Relaxed structures: Ge3Si7C2

One point defect at a time was put into Ge3Si7C2: C-on-Si antisite (site 1 of 7); Si vacancy (site 7 of 7); Ge vacancy (next to 4 Si). The perfect cell has 48 atoms. Its lattice was held, and the atoms relaxed.

A neutral C-on-Si antisite (site 1 of 7) in Ge3Si7C2 (P3m1), 48-atom cell, relaxed in r2SCAN:
{"group": "P3m1", "cell": {"a": 7.269, "c": 18.198}, "sites": [["C", "1a", 0, 0, 0.0416], ["C", "1a", 0, 0, 0.8236], ["C", "1b", "1/3", "2/3", 0.1772], ["C", "3d", 0.0002, 0.5001, 0.0397], ["C", "3d", 0.3354, 0.1677, 0.1768], ["Ge", "1b", "1/3", "2/3", 0.0075], ["Ge", "1b", "1/3", "2/3", 0.6408], ["Ge", "1b", "1/3", "2/3", 0.8738], ["Ge", "3d", 0.3025, 0.1512, 0.8664], ["Ge", "3d", 0.3214, 0.1607, 0.6484], ["Ge", "3d", 0.3272, 0.1636, 0.0048], ["Si", "1a", 0, 0, 0.1455], ["Si", "1a", 0, 0, 0.3329], ["Si", "1a", 0, 0, 0.4622], ["Si", "1a", 0, 0, 0.7145], ["Si", "1b", "1/3", "2/3", 0.284], ["Si", "1b", "1/3", "2/3", 0.5106], ["Si", "3d", 0.002, 0.501, 0.6937], ["Si", "3d", 0.0021, 0.5011, 0.8218], ["Si", "3d", 0.3279, 0.1639, 0.5154], ["Si", "3d", 0.3349, 0.1674, 0.2831], ["Si", "3d", 0.5004, 0.0009, 0.3352], ["Si", "3d", 0.5011, 0.0023, 0.1445], ["Si", "3d", 0.5019, 0.0038, 0.4656]]}

A neutral C-on-Si antisite (site 1 of 7) in Ge3Si7C2 (P3m1), 48-atom cell, relaxed in PBEsol:
{"group": "P3m1", "cell": {"a": 7.232, "c": 18.193}, "sites": [["C", "1a", 0, 0, 0.0421], ["C", "1a", 0, 0, 0.8246], ["C", "1b", "1/3", "2/3", 0.1759], ["C", "3d", 0.336, 0.168, 0.1755], ["C", "3d", 0.5001, 0.0001, 0.04], ["Ge", "1b", "1/3", "2/3", 0.0094], ["Ge", "1b", "1/3", "2/3", 0.6398], ["Ge", "1b", "1/3", "2/3", 0.8755], ["Ge", "3d", 0.3014, 0.1507, 0.868], ["Ge", "3d", 0.3193, 0.1597, 0.648], ["Ge", "3d", 0.3276, 0.1638, 0.0065], ["Si", "1a", 0, 0, 0.146], ["Si", "1a", 0, 0, 0.3315], ["Si", "1a", 0, 0, 0.4604], ["Si", "1a", 0, 0, 0.7168], ["Si", "1b", "1/3", "2/3", 0.2822], ["Si", "1b", "1/3", "2/3", 0.5098], ["Si", "3d", 0.0015, 0.5008, 0.8223], ["Si", "3d", 0.002, 0.501, 0.6946], ["Si", "3d", 0.3267, 0.1634, 0.5154], ["Si", "3d", 0.3356, 0.1678, 0.2812], ["Si", "3d", 0.5004, 0.0008, 0.3346], ["Si", "3d", 0.5014, 0.0028, 0.1448], ["Si", "3d", 0.5024, 0.0048, 0.4645]]}

A neutral Si vacancy (site 7 of 7) in Ge3Si7C2 (P3m1), 48-atom cell, relaxed in r2SCAN:
{"group": "P3m1", "cell": {"a": 7.269, "c": 18.198}, "sites": [["C", "1a", 0, 0, 0.0327], ["C", "1b", "1/3", "2/3", 0.1793], ["C", "3d", 0.0019, 0.501, 0.0428], ["C", "3d", 0.4072, 0.2036, 0.1809], ["Ge", "1b", "1/3", "2/3", 0.0118], ["Ge", "1b", "1/3", "2/3", 0.6431], ["Ge", "1b", "1/3", "2/3", 0.8755], ["Ge", "3d", 0.324, 0.162, 0.0119], ["Ge", "3d", 0.3305, 0.1652, 0.6413], ["Ge", "3d", 0.3354, 0.1677, 0.8757], ["Si", "1a", 0, 0, 0.3219], ["Si", "1a", 0, 0, 0.4545], ["Si", "1a", 0, 0, 0.6961], ["Si", "1a", 0, 0, 0.8242], ["Si", "1b", "1/3", "2/3", 0.283], ["Si", "1b", "1/3", "2/3", 0.5131], ["Si", "3d", 0.0008, 0.5004, 0.4646], ["Si", "3d", 0.0046, 0.5023, 0.3368], ["Si", "3d", 0.3276, 0.1638, 0.51], ["Si", "3d", 0.3492, 0.1746, 0.2798], ["Si", "3d", 0.5001, 0.0003, 0.8221], ["Si", "3d", 0.5007, 0.0014, 0.6939], ["Si", "3d", 0.5089, 0.0179, 0.1462]]}

A neutral Si vacancy (site 7 of 7) in Ge3Si7C2 (P3m1), 48-atom cell, relaxed in PBEsol:
{"group": "P3m1", "cell": {"a": 7.232, "c": 18.193}, "sites": [["C", "1b", "1/3", "2/3", 0.0328], ["C", "1c", "2/3", "1/3", 0.1778], ["C", "3d", 0.1311, 0.2622, 0.1797], ["C", "3d", 0.3354, 0.1677, 0.0429], ["Ge", "1c", "2/3", "1/3", 0.0125], ["Ge", "1c", "2/3", "1/3", 0.643], ["Ge", "1c", "2/3", "1/3", 0.8763], ["Ge", "3d", 0.1654, 0.3308, 0.8775], ["Ge", "3d", 0.1685, 0.3371, 0.6408], ["Ge", "3d", 0.1708, 0.3415, 0.0138], ["Si", "1b", "1/3", "2/3", 0.3215], ["Si", "1b", "1/3", "2/3", 0.4529], ["Si", "1b", "1/3", "2/3", 0.6973], ["Si", "1b", "1/3", "2/3", 0.8251], ["Si", "1c", "2/3", "1/3", 0.2814], ["Si", "1c", "2/3", "1/3", 0.5132], ["Si", "3d", 0.1586, 0.3172, 0.2786], ["Si", "3d", 0.1702, 0.3403, 0.5099], ["Si", "3d", 0.3176, 0.1588, 0.1465], ["Si", "3d", 0.3312, 0.1656, 0.6943], ["Si", "3d", 0.3325, 0.1663, 0.8222], ["Si", "3d", 0.3341, 0.167, 0.4639], ["Si", "3d", 0.3384, 0.1692, 0.3365]]}

A neutral Ge vacancy (next to 4 Si) in Ge3Si7C2 (P3m1), 48-atom cell, relaxed in r2SCAN:
{"group": "P3m1", "cell": {"a": 7.269, "c": 18.198}, "sites": [["C", "1a", 0, 0, 0.1779], ["C", "1c", "2/3", "1/3", 0.0418], ["C", "3d", 0.0005, 0.5003, 0.1788], ["C", "3d", 0.1672, 0.3344, 0.0425], ["Ge", "1a", 0, 0, 0.0094], ["Ge", "1a", 0, 0, 0.8766], ["Ge", "3d", 0.0009, 0.5005, 0.0067], ["Ge", "3d", 0.0047, 0.5023, 0.8703], ["Ge", "3d", 0.0115, 0.5057, 0.6442], ["Si", "1a", 0, 0, 0.2833], ["Si", "1a", 0, 0, 0.5329], ["Si", "1c", "2/3", "1/3", 0.146], ["Si", "1c", "2/3", "1/3", 0.337], ["Si", "1c", "2/3", "1/3", 0.466], ["Si", "1c", "2/3", "1/3", 0.6913], ["Si", "1c", "2/3", "1/3", 0.8195], ["Si", "3d", 0.0006, 0.5003, 0.2847], ["Si", "3d", 0.0051, 0.5026, 0.5124], ["Si", "3d", 0.1249, 0.2497, 0.6869], ["Si", "3d", 0.1576, 0.3153, 0.4664], ["Si", "3d", 0.1628, 0.3255, 0.8157], ["Si", "3d", 0.1657, 0.3314, 0.3372], ["Si", "3d", 0.1673, 0.3345, 0.1464]]}

A neutral Ge vacancy (next to 4 Si) in Ge3Si7C2 (P3m1), 48-atom cell, relaxed in PBEsol:
{"group": "P3m1", "cell": {"a": 7.232, "c": 18.193}, "sites": [["C", "1a", 0, 0, 0.1768], ["C", "1c", "2/3", "1/3", 0.042], ["C", "3d", 0.0004, 0.5002, 0.1785], ["C", "3d", 0.1673, 0.3347, 0.0428], ["Ge", "1a", 0, 0, 0.0106], ["Ge", "1a", 0, 0, 0.8772], ["Ge", "3d", 0.0012, 0.5006, 0.0077], ["Ge", "3d", 0.0068, 0.5034, 0.8708], ["Ge", "3d", 0.0183, 0.5092, 0.6445], ["Si", "1a", 0, 0, 0.282], ["Si", "1a", 0, 0, 0.539], ["Si", "1c", "2/3", "1/3", 0.1467], ["Si", "1c", "2/3", "1/3", 0.3379], ["Si", "1c", "2/3", "1/3", 0.467], ["Si", "1c", "2/3", "1/3", 0.6902], ["Si", "1c", "2/3", "1/3", 0.8184], ["Si", "3d", 0.0004, 0.5002, 0.2844], ["Si", "3d", 0.0075, 0.5038, 0.5127], ["Si", "3d", 0.1215, 0.243, 0.6843], ["Si", "3d", 0.1549, 0.3097, 0.4668], ["Si", "3d", 0.1621, 0.3241, 0.8132], ["Si", "3d", 0.1651, 0.3302, 0.3375], ["Si", "3d", 0.1672, 0.3345, 0.1471]]}
